Relaxed structures: SrAu2AgZn2

Films of SrAu2AgZn2 with (11-20) faces were cut to different thicknesses. Each has the bulk's composition, and bare surfaces. The in-plane lattice was held at the bulk's, and all atoms relaxed.

SrAu2AgZn2 (P-3m1), relaxed in PBEsol:
{"group": "P-3m1", "cell": {"a": 4.45, "c": 7.011}, "sites": [["Ag", "1b", 0, 0, 0.5], ["Au", "2d", "1/3", "2/3", 0.2913], ["Sr", "1a", 0, 0, 0], ["Zn", "2d", "1/3", "2/3", 0.6745]]}

SrAu2AgZn2 (P-3m1), relaxed in r2SCAN+D4:
{"group": "P-3m1", "cell": {"a": 4.46, "c": 7.104}, "sites": [["Ag", "1b", 0, 0, 0.5], ["Au", "2d", "1/3", "2/3", 0.29], ["Sr", "1a", 0, 0, 0], ["Zn", "2d", "1/3", "2/3", 0.6729]]}

The (11-20) surface of SrAu2AgZn2 (P-3m1), 4.5 Å film, relaxed in r2SCAN:
12
Lattice="7.1704 0 0 0 7.745 0 0 0 15.2293" pbc="T T F"
Ag 3.585 3.872 6.341
Zn 2.528 1.195 6.501
Au 5.15 1.364 6.514
Au 2.02 6.381 6.514
Zn 4.643 6.55 6.501
Sr 0 3.872 6.701
Sr 0 0 8.529
Au 2.02 2.508 8.716
Zn 4.643 2.678 8.728
Zn 2.528 5.067 8.728
Au 5.15 5.237 8.716
Ag 3.585 0 8.888

The (11-20) surface of SrAu2AgZn2 (P-3m1), 4.5 Å film, relaxed in PBEsol:
12
Lattice="7.0107 0 0 0 7.7077 0 0 0 15.2293" pbc="T T F"
Ag 3.505 3.854 6.408
Zn 2.431 1.194 6.5
Au 5.04 1.358 6.514
Au 1.971 6.35 6.514
Zn 4.579 6.513 6.5
Sr 0 3.854 6.683
Sr 0 0 8.547
Au 1.971 2.496 8.716
Zn 4.579 2.66 8.729
Zn 2.431 5.048 8.729
Au 5.04 5.212 8.716
Ag 3.505 0 8.821

The (11-20) surface of SrAu2AgZn2 (P-3m1), 4.5 Å film, relaxed in r2SCAN+D4:
12
Lattice="7.1043 0 0 0 7.7251 0 0 0 15.2293" pbc="T T F"
Ag 3.552 3.863 6.345
Zn 2.485 1.211 6.5
Au 5.111 1.346 6.507
Au 1.993 6.379 6.507
Zn 4.619 6.514 6.5
Sr 0 3.863 6.673
Sr 0 0 8.556
Au 1.993 2.516 8.722
Zn 4.619 2.651 8.73
Zn 2.485 5.074 8.73
Au 5.111 5.209 8.722
Ag 3.552 0 8.884

The (11-20) surface of SrAu2AgZn2 (P-3m1), 6.7 Å film, relaxed in r2SCAN:
18
Lattice="7.1704 0 0 0 7.745 0 0 0 17.4585" pbc="T T F"
Zn 2.505 1.253 6.505
Sr 0 3.872 6.539
Zn 4.666 6.492 6.505
Au 5.11 1.334 6.551
Ag 3.585 3.872 6.561
Au 2.06 6.411 6.551
Sr 0 0 8.729
Ag 3.585 0 8.729
Au 1.997 2.536 8.729
Zn 4.88 2.652 8.729
Zn 2.29 5.093 8.729
Au 5.174 5.209 8.729
Au 5.11 1.334 10.907
Sr 0 3.872 10.919
Ag 3.585 3.872 10.897
Au 2.06 6.411 10.907
Zn 2.505 1.253 10.954
Zn 4.666 6.492 10.954

The (11-20) surface of SrAu2AgZn2 (P-3m1), 6.7 Å film, relaxed in PBEsol:
18
Lattice="7.0107 0 0 0 7.7077 0 0 0 17.4585" pbc="T T F"
Zn 2.414 1.245 6.518
Au 5.005 1.328 6.547
Sr 0 3.854 6.536
Au 2.005 6.38 6.547
Zn 4.596 6.463 6.518
Ag 3.505 3.854 6.595
Sr 0 0 8.729
Ag 3.505 0 8.729
Au 1.952 2.532 8.729
Zn 4.773 2.618 8.729
Zn 2.238 5.09 8.729
Au 5.059 5.176 8.729
Zn 2.414 1.245 10.941
Au 5.005 1.328 10.911
Sr 0 3.854 10.922
Ag 3.505 3.854 10.863
Au 2.005 6.38 10.911
Zn 4.596 6.463 10.941

The (11-20) surface of SrAu2AgZn2 (P-3m1), 6.7 Å film, relaxed in r2SCAN+D4:
18
Lattice="7.1043 0 0 0 7.7251 0 0 0 17.4585" pbc="T T F"
Zn 2.464 1.257 6.5
Au 5.07 1.326 6.549
Sr 0 3.863 6.516
Au 2.035 6.399 6.549
Zn 4.64 6.468 6.5
Ag 3.552 3.863 6.562
Sr 0 0 8.729
Ag 3.552 0 8.729
Au 1.973 2.532 8.729
Zn 4.849 2.638 8.729
Zn 2.255 5.087 8.729
Au 5.132 5.193 8.729
Au 5.07 1.326 10.909
Sr 0 3.863 10.943
Ag 3.552 3.863 10.896
Au 2.035 6.399 10.909
Zn 2.464 1.257 10.958
Zn 4.64 6.468 10.958

The (11-20) surface of SrAu2AgZn2 (P-3m1), 8.9 Å film, relaxed in r2SCAN:
24
Lattice="7.1704 0 0 0 7.745 0 0 0 19.6878" pbc="T T F"
Zn 2.52 1.217 6.533
Au 5.122 1.331 6.533
Sr 0 3.872 6.522
Au 2.049 6.414 6.533
Zn 4.65 6.528 6.533
Ag 3.585 3.872 6.585
Sr 0 0 8.65
Au 2.02 2.578 8.687
Au 5.15 5.167 8.687
Zn 4.889 2.571 8.764
Zn 2.281 5.174 8.764
Ag 3.585 0 8.897
Ag 3.585 3.872 10.791
Zn 2.281 1.301 10.923
Zn 4.889 6.444 10.923
Au 5.15 1.294 11
Sr 0 3.872 11.038
Au 2.02 6.451 11
Ag 3.585 0 13.103
Sr 0 0 13.166
Au 2.049 2.542 13.154
Zn 4.65 2.655 13.155
Zn 2.52 5.09 13.155
Au 5.122 5.203 13.154

The (11-20) surface of SrAu2AgZn2 (P-3m1), 8.9 Å film, relaxed in PBEsol:
24
Lattice="7.0107 0 0 0 7.7077 0 0 0 19.6878" pbc="T T F"
Zn 2.438 1.207 6.541
Au 5.02 1.331 6.531
Sr 0 3.854 6.525
Au 1.991 6.376 6.531
Zn 4.573 6.501 6.541
Ag 3.505 3.854 6.615
Sr 0 0 8.66
Au 1.977 2.563 8.698
Au 5.034 5.145 8.698
Zn 4.777 2.557 8.759
Zn 2.234 5.15 8.759
Ag 3.505 0 8.884
Ag 3.505 3.854 10.804
Zn 2.234 1.297 10.929
Zn 4.777 6.411 10.929
Au 5.034 1.291 10.99
Sr 0 3.854 11.028
Au 1.977 6.416 10.99
Ag 3.505 0 13.073
Zn 4.573 2.647 13.146
Zn 2.438 5.06 13.146
Sr 0 0 13.163
Au 1.991 2.522 13.156
Au 5.02 5.185 13.156

The (11-20) surface of SrAu2AgZn2 (P-3m1), 8.9 Å film, relaxed in r2SCAN+D4:
24
Lattice="7.1043 0 0 0 7.7251 0 0 0 19.6878" pbc="T T F"
Zn 2.481 1.223 6.529
Au 5.081 1.323 6.533
Sr 0 3.863 6.502
Au 2.023 6.402 6.533
Zn 4.624 6.502 6.529
Ag 3.552 3.863 6.587
Sr 0 0 8.652
Au 1.993 2.572 8.692
Au 5.112 5.153 8.692
Zn 4.85 2.563 8.762
Zn 2.254 5.162 8.762
Ag 3.552 0 8.895
Ag 3.552 3.863 10.793
Zn 2.254 1.299 10.926
Zn 4.85 6.426 10.926
Au 5.112 1.29 10.996
Sr 0 3.863 11.036
Au 1.993 6.435 10.996
Ag 3.552 0 13.101
Sr 0 0 13.185
Au 2.023 2.54 13.155
Zn 4.624 2.64 13.159
Zn 2.481 5.085 13.159
Au 5.081 5.185 13.155
